Relaxed structures: ZrSnTe

Films of ZrSnTe with (100) faces were cut to different thicknesses. Each has the bulk's composition, and bare surfaces. Indices refer to the conventional cell of the ordered crystal (P4/nmm). The in-plane lattice was held at the bulk's, and all atoms relaxed.

ZrSnTe (P4/nmm), relaxed in PBE (GPAW):
{"group": "P4/nmm", "origin": 2, "cell": {"a": 4.097, "c": 8.769}, "sites": [["Sn", "2a", 0.25, 0.75, 0], ["Te", "2c", 0.25, 0.25, 0.381], ["Zr", "2c", 0.25, 0.25, 0.7357]]}

The (100) surface of ZrSnTe (P4/nmm), 4.1 Å film, relaxed in PBE (GPAW):
6
Lattice="4.0991 0 0 0 8.7656 0 0 0 15.053" pbc="T T F"
Te 0 3.858 5.743
Sn 2.05 8.169 6.716
Zr 2.05 2.721 7.446
Zr 0 6.045 7.607
Sn 0 0.596 8.337
Te 2.05 4.907 9.31

The (100) surface of ZrSnTe (P4/nmm), 6.2 Å film, relaxed in PBE (GPAW):
9
Lattice="4.0991 0 0 0 8.7656 0 0 0 17.1059" pbc="T T F"
Sn 2.05 8.681 6.329
Te 0 3.39 6.496
Zr 0 6.397 6.813
Sn 0 0.075 8.553
Zr 2.05 2.451 8.553
Te 2.05 5.391 8.553
Zr 0 6.397 10.292
Te 0 3.39 10.61
Sn 2.05 8.681 10.777

The (100) surface of ZrSnTe (P4/nmm), 8.2 Å film, relaxed in PBE (GPAW):
12
Lattice="4.0991 0 0 0 8.7656 0 0 0 19.1589" pbc="T T F"
Sn 2.05 8.508 6.309
Te 0 3.378 6.372
Zr 0 6.28 6.944
Zr 2.05 2.391 8.365
Sn 0 0.036 8.452
Te 2.05 5.427 8.774
Te 0 3.339 10.385
Sn 2.05 8.73 10.707
Zr 0 6.375 10.794
Zr 2.05 2.486 12.215
Sn 0 0.258 12.85
Te 2.05 5.387 12.787

The (100) surface of ZrSnTe (P4/nmm), 10.3 Å film, relaxed in PBE (GPAW):
15
Lattice="4.0991 0 0 0 8.7656 0 0 0 21.2119" pbc="T T F"
Sn 2.05 8.555 6.233
Te 0 3.389 6.483
Zr 0 6.336 6.916
Sn 0 0.095 8.416
Zr 2.05 2.417 8.482
Te 2.05 5.42 8.714
Sn 2.05 0.095 10.606
Te 0 3.343 10.606
Zr 0 6.522 10.606
Te 2.05 5.42 12.498
Zr 2.05 2.417 12.73
Sn 0 0.095 12.796
Zr 0 6.336 14.296
Te 0 3.389 14.729
Sn 2.05 8.555 14.979
